Relaxed structures: TiGeO4

One point defect at a time was put into TiGeO4: O vacancy (next to 2 Ge and 1 Ti); O vacancy (next to 1 Ge and 2 Ti); Ti-on-Ge antisite. The perfect cell has 24 atoms. Its lattice was held, and the atoms relaxed.

TiGeO4 (P21212), relaxed in HSE06:
{"group": "P2_12_12", "cell": {"a": 4.436, "b": 4.807, "c": 5.409}, "sites": [["Ge", "2b", 0, 0.5, 0.0807], ["O", "4c", 0.222, 0.3335, 0.3578], ["O", "4c", 0.2353, 0.8255, 0.133], ["Ti", "2a", 0, 0, 0.4203]]}

A neutral O vacancy (next to 2 Ge and 1 Ti) in TiGeO4 (P21212), 24-atom cell, relaxed in HSE06:
23
Lattice="-4.4359 4.8072 0 -4.4359 -4.8072 0 -4.4359 0 5.4093" pbc="T T T"
Ge -6.666 -0.027 0.431
Ge -2.101 0.145 0.412
O -5.589 -3.187 0.726
O -7.722 -1.587 0.687
O -5.701 1.61 0.675
O -5.638 -0.813 1.885
O -7.68 0.784 1.914
O -3.216 0.776 1.885
O -5.763 3.976 1.869
Ti -6.641 -2.362 2.279
Ti -6.607 2.301 2.353
Ti -8.935 -0.081 3.148
Ti -4.367 0.053 3.179
O -7.891 -1.603 3.414
O -5.484 1.529 3.428
O -7.923 3.178 3.428
O -9.869 1.593 3.46
O -7.834 -4.009 4.674
O -5.537 -0.852 4.674
O -9.93 -0.825 4.659
O -7.838 0.801 4.696
Ge -8.899 2.39 4.945
Ge -8.591 -2.227 5.353

A neutral O vacancy (next to 2 Ge and 1 Ti) in TiGeO4 (P21212), 24-atom cell, relaxed in PBEsol:
23
Lattice="-4.4516 4.8135 0 -4.4516 -4.8135 0 -4.4516 0 5.4248" pbc="T T T"
Ge -6.686 -0.027 0.427
Ge -2.116 0.139 0.401
O -5.605 -3.197 0.746
O -7.756 -1.585 0.707
O -5.723 1.618 0.695
O -5.65 -0.819 1.883
O -7.704 0.798 1.917
O -3.232 0.782 1.882
O -5.789 3.969 1.868
Ti -6.658 -2.372 2.293
Ti -6.631 2.306 2.386
Ti -8.969 -0.087 3.136
Ti -4.386 0.059 3.181
O -7.916 -1.601 3.433
O -7.952 3.189 3.441
O -5.496 1.532 3.474
O -9.901 1.589 3.476
O -7.854 -4.012 4.675
O -5.563 -0.859 4.667
O -9.972 -0.83 4.652
O -7.864 0.805 4.688
Ge -8.932 2.393 4.969
Ge -8.619 -2.225 5.362

A neutral O vacancy (next to 2 Ge and 1 Ti) in TiGeO4 (P21212), 24-atom cell, relaxed in r2SCAN:
23
Lattice="-4.4413 4.8175 0 -4.4413 -4.8175 0 -4.4413 0 5.4244" pbc="T T T"
Ge -6.672 -0.027 0.433
Ge -2.106 0.144 0.408
O -5.589 -3.197 0.726
O -7.738 -1.587 0.693
O -5.7 1.611 0.681
O -5.645 -0.812 1.887
O -7.688 0.784 1.916
O -3.221 0.777 1.882
O -5.77 3.985 1.868
Ti -6.65 -2.371 2.285
Ti -6.619 2.311 2.362
Ti -8.947 -0.082 3.151
Ti -4.376 0.057 3.187
O -7.903 -1.614 3.437
O -7.933 3.185 3.444
O -5.49 1.536 3.451
O -9.882 1.596 3.475
O -7.836 -4.015 4.687
O -5.548 -0.857 4.683
O -9.948 -0.832 4.671
O -7.842 0.808 4.702
Ge -8.91 2.396 4.961
Ge -8.6 -2.231 5.362

A neutral O vacancy (next to 1 Ge and 2 Ti) in TiGeO4 (P21212), 24-atom cell, relaxed in HSE06:
23
Lattice="-4.4359 4.8072 0 -4.4359 -4.8072 0 -4.4359 0 5.4093" pbc="T T T"
Ge -2.202 0 0.409
O -5.572 -3.264 0.696
O -7.691 -1.57 0.705
O -3.25 -1.585 0.689
O -5.552 1.631 0.719
Ge -7.105 0.208 0.842
O -5.677 -0.792 1.95
O -3.172 0.778 1.893
O -5.631 4.031 1.923
Ti -6.622 -2.398 2.231
Ti -6.505 2.448 2.193
Ti -4.394 -0.048 3.075
O -7.844 -1.618 3.42
Ti -9.025 -0.093 3.417
O -9.831 1.612 3.441
O -5.425 1.567 3.424
O -7.867 3.174 3.425
O -7.826 -3.967 4.663
O -9.898 -0.922 4.685
O -5.457 -0.822 4.673
O -7.804 0.837 4.651
Ge -8.849 -2.448 4.931
Ge -8.855 2.436 4.931

A neutral O vacancy (next to 1 Ge and 2 Ti) in TiGeO4 (P21212), 24-atom cell, relaxed in PBEsol:
23
Lattice="-4.4516 4.8135 0 -4.4516 -4.8135 0 -4.4516 0 5.4248" pbc="T T T"
Ge -2.208 -0.003 0.398
O -5.582 -3.274 0.716
O -7.719 -1.58 0.723
O -3.272 -1.592 0.708
O -5.561 1.619 0.728
Ge -7.085 0.216 0.813
O -3.184 0.783 1.884
O -5.654 4.026 1.924
O -5.691 -0.802 1.955
Ti -6.655 -2.395 2.245
Ti -6.543 2.449 2.218
Ti -4.402 -0.042 3.076
O -7.882 -1.607 3.441
Ti -9.073 -0.095 3.422
O -9.86 1.612 3.448
O -5.45 1.566 3.442
O -7.888 3.182 3.444
O -7.842 -3.966 4.642
O -7.823 0.835 4.64
O -9.967 -0.902 4.719
O -5.48 -0.827 4.672
Ge -8.888 -2.448 4.954
Ge -8.882 2.437 4.954

A neutral O vacancy (next to 1 Ge and 2 Ti) in TiGeO4 (P21212), 24-atom cell, relaxed in r2SCAN:
23
Lattice="-4.4413 4.8175 0 -4.4413 -4.8175 0 -4.4413 0 5.4244" pbc="T T T"
Ge -2.203 -0.002 0.408
O -5.572 -3.273 0.699
O -7.706 -1.573 0.708
O -3.263 -1.587 0.694
O -5.552 1.627 0.722
Ge -7.101 0.21 0.837
O -5.683 -0.789 1.946
O -3.178 0.78 1.89
O -5.64 4.041 1.921
Ti -6.632 -2.402 2.235
Ti -6.52 2.448 2.206
Ti -4.395 -0.047 3.085
O -7.855 -1.622 3.437
Ti -9.039 -0.093 3.421
O -5.431 1.571 3.442
O -7.873 3.178 3.443
O -9.842 1.618 3.455
O -7.826 -3.973 4.671
O -9.924 -0.92 4.703
O -5.47 -0.828 4.683
O -7.807 0.839 4.66
Ge -8.861 -2.451 4.946
Ge -8.866 2.439 4.947

A neutral Ti-on-Ge antisite in TiGeO4 (P21212), 24-atom cell, relaxed in HSE06:
24
Lattice="-4.4359 4.8072 0 -4.4359 -4.8072 0 -4.4359 0 5.4093" pbc="T T T"
Ti -6.654 0 0.374
Ge -2.218 0 0.444
O -5.611 -3.238 0.713
O -7.714 -1.594 0.736
O -3.26 -1.569 0.713
O -5.594 1.594 0.736
O -3.204 0.782 1.949
O -5.668 4.025 1.949
O -5.652 -0.826 1.968
O -7.655 0.826 1.968
Ti -6.66 -2.402 2.255
Ti -6.647 2.402 2.255
Ti -8.851 0.01 3.119
Ti -4.457 -0.01 3.119
O -7.869 -1.605 3.462
O -9.869 1.59 3.494
O -5.438 1.605 3.462
O -7.875 3.217 3.494
O -7.861 -3.94 4.692
O -9.883 -0.868 4.692
O -5.471 -0.83 4.703
O -7.837 0.83 4.703
Ge -8.872 -2.404 4.953
Ge -8.872 2.404 4.961

A neutral Ti-on-Ge antisite in TiGeO4 (P21212), 24-atom cell, relaxed in PBEsol:
24
Lattice="-4.4516 4.8135 0 -4.4516 -4.8135 0 -4.4516 0 5.4248" pbc="T T T"
Ti -6.677 0 0.367
Ge -2.226 0 0.439
O -5.624 -3.242 0.73
O -3.279 -1.572 0.73
O -7.744 -1.591 0.751
O -5.61 1.591 0.751
O -5.668 -0.829 1.963
O -7.686 0.829 1.963
O -3.213 0.791 1.951
O -5.691 4.023 1.951
Ti -6.68 -2.395 2.269
Ti -6.674 2.395 2.269
Ti -8.888 0.011 3.114
Ti -4.466 -0.011 3.114
O -7.896 -1.599 3.48
O -9.906 1.587 3.51
O -5.459 1.599 3.48
O -7.9 3.226 3.51
O -7.882 -3.946 4.698
O -9.924 -0.867 4.698
O -5.494 -0.831 4.703
O -7.861 0.831 4.703
Ge -8.903 -2.407 4.972
Ge -8.903 2.407 4.983

A neutral Ti-on-Ge antisite in TiGeO4 (P21212), 24-atom cell, relaxed in r2SCAN:
24
Lattice="-4.4413 4.8175 0 -4.4413 -4.8175 0 -4.4413 0 5.4244" pbc="T T T"
Ti -6.662 0 0.37
Ge -2.221 0 0.443
O -5.612 -3.246 0.716
O -7.732 -1.598 0.741
O -3.271 -1.571 0.716
O -5.592 1.598 0.741
O -3.207 0.782 1.948
O -5.676 4.036 1.948
O -5.655 -0.829 1.968
O -7.669 0.829 1.968
Ti -6.667 -2.406 2.262
Ti -6.657 2.406 2.262
Ti -8.862 0.01 3.125
Ti -4.462 -0.01 3.125
O -7.877 -1.609 3.478
O -9.883 1.594 3.512
O -5.447 1.609 3.478
O -7.883 3.223 3.512
O -7.867 -3.943 4.702
O -9.898 -0.875 4.702
O -5.483 -0.833 4.715
O -7.841 0.833 4.715
Ge -8.883 -2.409 4.968
Ge -8.883 2.409 4.976
